Relaxed structures: HfZn5

In HfZn5, every Hf atom was replaced by Ti or Zr. Each began in the structure of HfZn5, and the atoms and the lattice relaxed within its symmetry.

HfZn5 (Cmmm), relaxed in r2SCAN-L (VASP):
{"group": "Cmmm", "cell": {"a": 3.999, "b": 11.391, "c": 4.101}, "sites": [["Hf", "2a", 0, 0, 0], ["Zn", "2c", 0, 0.5, 0.5], ["Zn", "4i", 0, 0.321, 0], ["Zn", "4j", 0, 0.1667, 0.5]]}

HfZn5 (Cmmm), relaxed in r2SCAN+SOC (our DFT code):
{"group": "Cmmm", "cell": {"a": 3.986, "b": 11.298, "c": 4.088}, "sites": [["Hf", "2a", 0, 0, 0], ["Zn", "2c", 0, 0.5, 0.5], ["Zn", "4i", 0, 0.3202, 0], ["Zn", "4j", 0, 0.167, 0.5]]}

HfZn5 (Cmmm), relaxed in HISS (our DFT code):
{"group": "Cmmm", "cell": {"a": 4.046, "b": 11.336, "c": 4.128}, "sites": [["Hf", "2a", 0, 0, 0], ["Zn", "2c", 0, 0.5, 0.5], ["Zn", "4i", 0, 0.3202, 0], ["Zn", "4j", 0, 0.1661, 0.5]]}

TiZn5 (Cmmm), relaxed in PBEsol (our DFT code):
{"group": "Cmmm", "cell": {"a": 3.879, "b": 11.088, "c": 3.96}, "sites": [["Ti", "2a", 0, 0, 0], ["Zn", "2c", 0, 0.5, 0.5], ["Zn", "4i", 0, 0.3255, 0], ["Zn", "4j", 0, 0.163, 0.5]]}

TiZn5 (Cmmm), relaxed in r2SCAN+SOC (our DFT code):
{"group": "Cmmm", "cell": {"a": 3.903, "b": 11.138, "c": 3.985}, "sites": [["Ti", "2a", 0, 0, 0], ["Zn", "2c", 0, 0.5, 0.5], ["Zn", "4i", 0, 0.3249, 0], ["Zn", "4j", 0, 0.1629, 0.5]]}

TiZn5 (Cmmm), relaxed in HSE06 (our DFT code):
{"group": "Cmmm", "cell": {"a": 3.969, "b": 11.197, "c": 4.043}, "sites": [["Ti", "2a", 0, 0, 0], ["Zn", "2c", 0, 0.5, 0.5], ["Zn", "4i", 0, 0.326, 0], ["Zn", "4j", 0, 0.1612, 0.5]]}

ZrZn5 (Cmmm), relaxed in PBEsol (our DFT code):
{"group": "Cmmm", "cell": {"a": 3.992, "b": 11.25, "c": 4.096}, "sites": [["Zn", "2c", 0, 0.5, 0.5], ["Zn", "4i", 0, 0.3195, 0], ["Zn", "4j", 0, 0.1673, 0.5], ["Zr", "2a", 0, 0, 0]]}

ZrZn5 (Cmmm), relaxed in r2SCAN-L (VASP):
{"group": "Cmmm", "cell": {"a": 4.03, "b": 11.374, "c": 4.132}, "sites": [["Zn", "2c", 0, 0.5, 0.5], ["Zn", "4i", 0, 0.3197, 0], ["Zn", "4j", 0, 0.1671, 0.5], ["Zr", "2a", 0, 0, 0]]}

ZrZn5 (Cmmm), relaxed in r2SCAN+SOC (our DFT code):
{"group": "Cmmm", "cell": {"a": 4.023, "b": 11.304, "c": 4.124}, "sites": [["Zn", "2c", 0, 0.5, 0.5], ["Zn", "4i", 0, 0.3187, 0], ["Zn", "4j", 0, 0.1675, 0.5], ["Zr", "2a", 0, 0, 0]]}

ZrZn5 (Cmmm), relaxed in HISS (our DFT code):
{"group": "Cmmm", "cell": {"a": 4.071, "b": 11.323, "c": 4.162}, "sites": [["Zn", "2c", 0, 0.5, 0.5], ["Zn", "4i", 0, 0.319, 0], ["Zn", "4j", 0, 0.166, 0.5], ["Zr", "2a", 0, 0, 0]]}

ZrZn5 (Cmmm), relaxed in HSE06 (our DFT code):
{"group": "Cmmm", "cell": {"a": 4.082, "b": 11.39, "c": 4.173}, "sites": [["Zn", "2c", 0, 0.5, 0.5], ["Zn", "4i", 0, 0.3198, 0], ["Zn", "4j", 0, 0.1657, 0.5], ["Zr", "2a", 0, 0, 0]]}

TiZn5 (Cmmm), held on the lattice of HfZn5, relaxed in r2SCAN (our DFT code):
{"group": "Cmmm", "cell": {"a": 3.99, "b": 11.285, "c": 4.092}, "sites": [["Ti", "2a", 0, 0, 0], ["Zn", "2c", 0, 0.5, 0.5], ["Zn", "4i", 0, 0.3248, 0], ["Zn", "4j", 0, 0.1616, 0.5]]}

TiZn5 (Cmmm), held on the lattice of HfZn5, relaxed in PBEsol (our DFT code):
{"group": "Cmmm", "cell": {"a": 3.963, "b": 11.247, "c": 4.067}, "sites": [["Ti", "2a", 0, 0, 0], ["Zn", "2c", 0, 0.5, 0.5], ["Zn", "4i", 0, 0.3254, 0], ["Zn", "4j", 0, 0.1618, 0.5]]}

TiZn5 (Cmmm), held on the lattice of HfZn5, relaxed in r2SCAN+SOC (our DFT code):
{"group": "Cmmm", "cell": {"a": 3.986, "b": 11.297, "c": 4.088}, "sites": [["Ti", "2a", 0, 0, 0], ["Zn", "2c", 0, 0.5, 0.5], ["Zn", "4i", 0, 0.3249, 0], ["Zn", "4j", 0, 0.1616, 0.5]]}

TiZn5 (Cmmm), held on the lattice of HfZn5, relaxed in HSE06 (our DFT code):
{"group": "Cmmm", "cell": {"a": 4.062, "b": 11.393, "c": 4.141}, "sites": [["Ti", "2a", 0, 0, 0], ["Zn", "2c", 0, 0.5, 0.5], ["Zn", "4i", 0, 0.3262, 0], ["Zn", "4j", 0, 0.1593, 0.5]]}
